Relaxed structures: Ti5Zn2Al

Films of Ti5Zn2Al with (100) faces were cut to different thicknesses. Each has the bulk's composition, and bare surfaces. Indices refer to the conventional cell of the ordered crystal (I4/mmm). On the tetragonal axes of the simpler crystal in which Al and Ti aren't told apart, (100) is of the type {110}. The in-plane lattice was held at the bulk's, and all atoms relaxed.

The (100) surface of Ti5Zn2Al (I4/mmm), 4.0 Å film, relaxed in r2SCAN:
16
Lattice="15.9181 0 0 0 3.9958 0 0 0 14.9785" pbc="T T F"
Ti 1.916 0 6.467
Ti 14.002 0 6.467
Al 0 1.998 6.518
Ti 5.938 0 6.628
Ti 9.98 0 6.628
Zn 4.016 1.998 6.663
Ti 7.959 1.998 6.676
Zn 11.902 1.998 6.663
Ti 0 0 8.302
Zn 3.943 0 8.315
Zn 11.975 0 8.315
Ti 2.021 1.998 8.35
Ti 13.897 1.998 8.35
Al 7.959 0 8.461
Ti 6.043 1.998 8.511
Ti 9.875 1.998 8.511

The (100) surface of Ti5Zn2Al (I4/mmm), 4.0 Å film, relaxed in PBEsol:
16
Lattice="15.8172 0 0 0 3.9569 0 0 0 14.9785" pbc="T T F"
Ti 1.911 0 6.489
Ti 13.907 0 6.489
Al 0 1.978 6.509
Ti 5.912 0 6.621
Ti 9.905 0 6.621
Zn 3.979 1.978 6.657
Ti 7.909 1.978 6.68
Zn 11.839 1.978 6.657
Ti 0 0 8.299
Zn 3.93 0 8.322
Zn 11.887 0 8.322
Ti 1.996 1.978 8.357
Ti 13.821 1.978 8.357
Al 7.909 0 8.47
Ti 5.998 1.978 8.489
Ti 9.819 1.978 8.489

The (100) surface of Ti5Zn2Al (I4/mmm), 5.9 Å film, relaxed in r2SCAN:
24
Lattice="15.9181 0 0 0 3.9958 0 0 0 16.9569" pbc="T T F"
Ti 1.977 0 6.534
Ti 5.965 0 6.508
Ti 9.953 0 6.508
Ti 13.941 0 6.534
Al 0 1.998 6.512
Zn 4.001 1.998 6.649
Ti 7.959 1.998 6.605
Zn 11.917 1.998 6.649
Ti 0 0 8.478
Zn 4.036 0 8.478
Al 7.959 0 8.478
Zn 11.882 0 8.478
Ti 2.027 1.998 8.478
Ti 6.032 1.998 8.478
Ti 9.886 1.998 8.478
Ti 13.891 1.998 8.478
Zn 4.001 1.998 10.308
Zn 11.917 1.998 10.308
Ti 1.977 0 10.423
Ti 5.965 0 10.449
Ti 9.953 0 10.449
Ti 13.941 0 10.423
Al 0 1.998 10.445
Ti 7.959 1.998 10.352

The (100) surface of Ti5Zn2Al (I4/mmm), 5.9 Å film, relaxed in PBEsol:
24
Lattice="15.8172 0 0 0 3.9569 0 0 0 16.9569" pbc="T T F"
Ti 5.934 0 6.524
Ti 9.883 0 6.524
Al 0 1.978 6.512
Ti 1.975 0 6.566
Ti 13.842 0 6.566
Zn 3.98 1.978 6.641
Ti 7.909 1.978 6.618
Zn 11.838 1.978 6.641
Ti 0 0 8.478
Zn 4.011 0 8.478
Al 7.909 0 8.478
Zn 11.806 0 8.478
Ti 2.015 1.978 8.478
Ti 5.982 1.978 8.478
Ti 9.835 1.978 8.478
Ti 13.802 1.978 8.478
Zn 3.98 1.978 10.316
Ti 7.909 1.978 10.339
Zn 11.838 1.978 10.316
Ti 1.975 0 10.391
Ti 5.934 0 10.433
Ti 9.883 0 10.433
Ti 13.842 0 10.391
Al 0 1.978 10.445

The (100) surface of Ti5Zn2Al (I4/mmm), 7.9 Å film, relaxed in r2SCAN:
32
Lattice="15.9181 0 0 0 3.9958 0 0 0 18.9354" pbc="T T F"
Ti 1.986 0 6.5
Ti 5.958 0 6.546
Ti 9.96 0 6.546
Ti 13.932 0 6.5
Al 0 1.998 6.488
Zn 3.997 1.998 6.593
Zn 11.921 1.998 6.593
Ti 7.959 1.998 6.652
Ti 0 0 8.423
Zn 4.002 0 8.442
Zn 11.916 0 8.442
Ti 2.026 1.998 8.417
Ti 13.892 1.998 8.417
Al 7.959 0 8.479
Ti 5.956 1.998 8.482
Ti 9.962 1.998 8.482
Ti 2.003 0 10.453
Ti 5.933 0 10.519
Ti 9.985 0 10.519
Ti 13.915 0 10.453
Al 0 1.998 10.457
Zn 3.957 1.998 10.494
Ti 7.959 1.998 10.512
Zn 11.961 1.998 10.494
Ti 0 0 12.283
Zn 3.962 0 12.342
Zn 11.956 0 12.342
Al 7.959 0 12.448
Ti 2.001 1.998 12.389
Ti 5.973 1.998 12.435
Ti 9.945 1.998 12.435
Ti 13.917 1.998 12.389

The (100) surface of Ti5Zn2Al (I4/mmm), 7.9 Å film, relaxed in PBEsol:
32
Lattice="15.8172 0 0 0 3.9569 0 0 0 18.9354" pbc="T T F"
Ti 1.974 0 6.534
Ti 13.843 0 6.534
Al 0 1.978 6.498
Ti 5.919 0 6.57
Ti 9.898 0 6.57
Zn 3.963 1.978 6.616
Zn 11.854 1.978 6.616
Ti 7.909 1.978 6.665
Ti 0 0 8.435
Ti 2.003 1.978 8.432
Ti 13.814 1.978 8.432
Zn 3.972 0 8.463
Al 7.909 0 8.481
Zn 11.845 0 8.463
Ti 5.924 1.978 8.481
Ti 9.893 1.978 8.481
Ti 1.985 0 10.454
Ti 5.905 0 10.504
Ti 9.912 0 10.504
Ti 13.833 0 10.454
Al 0 1.978 10.454
Zn 3.937 1.978 10.472
Ti 7.909 1.978 10.501
Zn 11.88 1.978 10.472
Ti 0 0 12.271
Zn 3.945 0 12.32
Zn 11.872 0 12.32
Al 7.909 0 12.437
Ti 1.99 1.978 12.366
Ti 5.934 1.978 12.401
Ti 9.883 1.978 12.401
Ti 13.827 1.978 12.366

The (100) surface of Ti5Zn2Al (I4/mmm), 9.9 Å film, relaxed in r2SCAN:
40
Lattice="15.9181 0 0 0 3.9958 0 0 0 20.9138" pbc="T T F"
Ti 1.956 0 6.511
Ti 5.945 0 6.508
Ti 9.973 0 6.508
Ti 13.962 0 6.511
Al 0 1.998 6.517
Zn 3.984 1.998 6.584
Ti 7.959 1.998 6.595
Zn 11.934 1.998 6.584
Zn 4.015 0 8.423
Al 7.959 0 8.434
Zn 11.903 0 8.423
Ti 2.059 1.998 8.446
Ti 13.859 1.998 8.446
Ti 0 0 8.457
Ti 5.99 1.998 8.451
Ti 9.928 1.998 8.451
Ti 2.066 0 10.457
Ti 5.939 0 10.457
Ti 9.979 0 10.457
Ti 13.852 0 10.457
Al 0 1.998 10.457
Zn 4.003 1.998 10.457
Ti 7.959 1.998 10.457
Zn 11.915 1.998 10.457
Ti 0 0 12.457
Zn 4.015 0 12.491
Al 7.959 0 12.48
Zn 11.903 0 12.491
Ti 2.059 1.998 12.468
Ti 5.99 1.998 12.462
Ti 9.928 1.998 12.462
Ti 13.859 1.998 12.468
Zn 3.984 1.998 14.33
Ti 7.959 1.998 14.318
Zn 11.934 1.998 14.33
Ti 1.956 0 14.403
Ti 5.945 0 14.406
Ti 9.973 0 14.406
Ti 13.962 0 14.403
Al 0 1.998 14.397

The (100) surface of Ti5Zn2Al (I4/mmm), 9.9 Å film, relaxed in PBEsol:
40
Lattice="15.8172 0 0 0 3.9569 0 0 0 20.9138" pbc="T T F"
Ti 5.915 0 6.536
Ti 9.903 0 6.536
Al 0 1.978 6.537
Ti 1.957 0 6.558
Ti 13.86 0 6.558
Zn 3.961 1.978 6.61
Ti 7.909 1.978 6.616
Zn 11.856 1.978 6.61
Al 7.909 0 8.449
Ti 0 0 8.474
Zn 3.992 0 8.455
Zn 11.825 0 8.455
Ti 2.038 1.978 8.467
Ti 5.954 1.978 8.463
Ti 9.863 1.978 8.463
Ti 13.779 1.978 8.467
Ti 2.048 0 10.457
Ti 5.917 0 10.457
Ti 9.9 0 10.457
Ti 13.769 0 10.457
Al 0 1.978 10.457
Zn 3.984 1.978 10.457
Ti 7.909 1.978 10.457
Zn 11.834 1.978 10.457
Ti 0 0 12.439
Ti 2.038 1.978 12.447
Ti 13.779 1.978 12.447
Zn 3.992 0 12.458
Al 7.909 0 12.464
Zn 11.825 0 12.458
Ti 5.954 1.978 12.451
Ti 9.863 1.978 12.451
Zn 3.961 1.978 14.303
Ti 7.909 1.978 14.297
Zn 11.856 1.978 14.303
Ti 1.957 0 14.356
Ti 5.915 0 14.378
Ti 9.903 0 14.378
Ti 13.86 0 14.356
Al 0 1.978 14.377
